Relaxed structures: SrHfSb2Te2

In SrHfSb2Te2, every Te atom was replaced by S or Se. Each began in the structure of SrHfSb2Te2, and the atoms and the lattice relaxed within its symmetry.

SrHfSb2Te2 (P4mm), relaxed in PBE (VASP):
{"group": "P4mm", "cell": {"a": 4.266, "c": 9.527}, "sites": [["Hf", "1b", 0.5, 0.5, 0.2705], ["Sb", "2c", 0, 0.5, 0.0274], ["Sr", "1a", 0, 0, 0.7204], ["Te", "1a", 0, 0, 0.3676], ["Te", "1b", 0.5, 0.5, 0.5866]]}

SrHfSb2Te2 (P4mm), relaxed in WC (Quantum ESPRESSO):
{"group": "P4mm", "cell": {"a": 4.206, "c": 9.356}, "sites": [["Hf", "1b", 0.5, 0.5, 0.2702], ["Sb", "2c", 0, 0.5, 0.0253], ["Sr", "1a", 0, 0, 0.722], ["Te", "1a", 0, 0, 0.3689], ["Te", "1b", 0.5, 0.5, 0.5882]]}

SrHfSb2S2 (P4mm), unstable to distortion according to a learned potential, relaxed in PBE (VASP):
{"group": "P4mm", "cell": {"a": 4.085, "c": 8.872}, "sites": [["Hf", "1b", 0.5, 0.5, 0.3072], ["S", "1a", 0, 0, 0.3606], ["S", "1b", 0.5, 0.5, 0.5908], ["Sb", "2c", 0, 0.5, 0.0284], ["Sr", "1a", 0, 0, 0.6845]]}

SrHfSb2Se2 (P4mm), unstable to distortion according to a learned potential, relaxed in PBE (VASP):
{"group": "P4mm", "cell": {"a": 4.15, "c": 9.133}, "sites": [["Hf", "1b", 0.5, 0.5, 0.2939], ["Sb", "2c", 0, 0.5, 0.028], ["Se", "1a", 0, 0, 0.3636], ["Se", "1b", 0.5, 0.5, 0.5897], ["Sr", "1a", 0, 0, 0.6968]]}

SrHfSb2Se2 (P4mm), unstable to distortion according to a learned potential, relaxed in WC (Quantum ESPRESSO):
{"group": "P4mm", "cell": {"a": 4.09, "c": 8.962}, "sites": [["Hf", "1b", 0.5, 0.5, 0.2938], ["Sb", "2c", 0, 0.5, 0.0257], ["Se", "1a", 0, 0, 0.3642], ["Se", "1b", 0.5, 0.5, 0.592], ["Sr", "1a", 0, 0, 0.6986]]}

SrHfSb2Se2 (P4mm), unstable to distortion according to a learned potential, relaxed in r2SCAN (VASP):
{"group": "P4mm", "cell": {"a": 4.13, "c": 9.086}, "sites": [["Hf", "1b", 0.5, 0.5, 0.2943], ["Sb", "2c", 0, 0.5, 0.0275], ["Se", "1a", 0, 0, 0.3635], ["Se", "1b", 0.5, 0.5, 0.5899], ["Sr", "1a", 0, 0, 0.6972]]}

SrHfSb2Se2 (P4mm), held on the lattice of SrHfSb2Te2, relaxed in PBE (VASP):
{"group": "P4mm", "cell": {"a": 4.267, "c": 9.523}, "sites": [["Hf", "1b", 0.5, 0.5, 0.2952], ["Sb", "2c", 0, 0.5, 0.0381], ["Se", "1a", 0, 0, 0.3622], ["Se", "1b", 0.5, 0.5, 0.5832], ["Sr", "1a", 0, 0, 0.6832]]}

SrHfSb2Se2 (P4mm), held on the lattice of SrHfSb2Te2, relaxed in r2SCAN (VASP):
{"group": "P4mm", "cell": {"a": 4.251, "c": 9.503}, "sites": [["Hf", "1b", 0.5, 0.5, 0.2955], ["Sb", "2c", 0, 0.5, 0.0378], ["Se", "1a", 0, 0, 0.3625], ["Se", "1b", 0.5, 0.5, 0.5828], ["Sr", "1a", 0, 0, 0.6837]]}
